Relaxed structures: In2GaAlO6

In In2GaAlO6, one In atom in 8 (site 2 of 2) was replaced by Cd, Er or Pb. All runs used one cell of 40 atoms, in which the atoms and the lattice relaxed.

Cd substituting for In (site 2 of 2) in In2GaAlO6 (R3), 1 in 8, spin-polarized, relaxed in PBEsol (VASP):
{"group": "R3", "cell": {"a": 10.362, "c": 14.098}, "sites": [["Al", "3a", 0, 0, 0.1538], ["Al", "9b", 0.1675, 0.8324, 0.487], ["Cd", "3a", 0, 0, 0.3684], ["Ga", "3a", 0, 0, 0.8509], ["Ga", "9b", 0.1663, 0.3349, 0.1831], ["In", "3a", 0, 0, 0.6392], ["In", "9b", 0.1667, 0.3338, 0.6982], ["In", "9b", 0.1674, 0.8309, 0.9726], ["O", "9b", 0.0087, 0.3579, 0.2442], ["O", "9b", 0.0108, 0.8571, 0.2391], ["O", "9b", 0.0157, 0.8242, 0.5755], ["O", "9b", 0.0233, 0.1705, 0.0874], ["O", "9b", 0.0237, 0.6708, 0.0876], ["O", "9b", 0.1411, 0.4684, 0.0901], ["O", "9b", 0.16, 0.0173, 0.7556], ["O", "9b", 0.1751, 0.6906, 0.5757]]}

Pb substituting for In (site 2 of 2) in In2GaAlO6 (R3), 1 in 8, spin-polarized, relaxed in PBEsol (VASP):
{"group": "R3", "cell": {"a": 10.4, "c": 14.129}, "sites": [["Al", "3a", 0, 0, 0.1523], ["Al", "9b", 0.1685, 0.8314, 0.4878], ["Ga", "3a", 0, 0, 0.8499], ["Ga", "9b", 0.0014, 0.5, 0.8503], ["In", "3a", 0, 0, 0.6394], ["In", "9b", 0.002, 0.5019, 0.6383], ["In", "9b", 0.1662, 0.3335, 0.6989], ["O", "9b", 0.0074, 0.8548, 0.2391], ["O", "9b", 0.0091, 0.3582, 0.2445], ["O", "9b", 0.0152, 0.8247, 0.574], ["O", "9b", 0.0233, 0.1702, 0.0875], ["O", "9b", 0.0239, 0.6703, 0.0871], ["O", "9b", 0.1341, 0.4616, 0.0893], ["O", "9b", 0.159, 0.0166, 0.7558], ["O", "9b", 0.1774, 0.6926, 0.5758], ["Pb", "3a", 0, 0, 0.3733]]}
